Crystal record: HfTiB2 (Pmc21)

The starting structure is that of TiB (Pnma), with 1/2 of the Ti replaced by Hf in one ordered arrangement.

We optimised the atoms and lattice with plane-wave PBEsol in Quantum ESPRESSO, keeping the symmetry. We then ran LAK (VASP) on the result. For comparison we relaxed it with the machine-learned potential PET-OMat-S.

Computing times, on virtual CPUs of a shared server
Method | k-points | One run
PBEsol (Quantum ESPRESSO) | 12×8×6 | 4.5 min on 8 CPUs
LAK (VASP) | 12×8×6 | not given
PET-OMat-S | n/a | under 1 s on 1 CPU
One run is the wall time to compute the 8-atom cell from scratch, at fixed geometry with those k-points, plus any analysis of its bands, orbitals and charges, which differs between methods.

The density of states is a broadened average over interpolated bands, and can be 20% or more from the value at the Fermi level itself. The k-mesh alone can make changes of about 3% in the density of states, so its trend here is hardly resolved.

{"space_group": "Pmc21 (No. 26)", "abc_angstrom": [3.122, 4.737, 6.281], "angles": [90, 90, 90], "sites": [["B", "2a", 0, 0.3295, 0.0266], ["B", "2b", 0.5, 0.1404, 0.9686], ["Ti", "2a", 0, 0.1232, 0.68], ["Hf", "2b", 0.5, 0.3728, 0.3247]]}

Property | PBEsol | PET-OMat-S | LAK
Formation energy (eV/atom) | −0.817 | −0.767 | n/a
Volume per atom (Å³) | 11.61 | 11.85 | n/a
Bulk modulus (GPa) | n/a | 192 | n/a
Density of states at E_F (states/eV per atom) | 0.50 | n/a | 0.42

It has no band gap in PBEsol, and the states at the Fermi level are mainly Ti d and Hf d.

At 0 K, PET-OMat-S finds no imaginary vibration in a supercell of 32 atoms.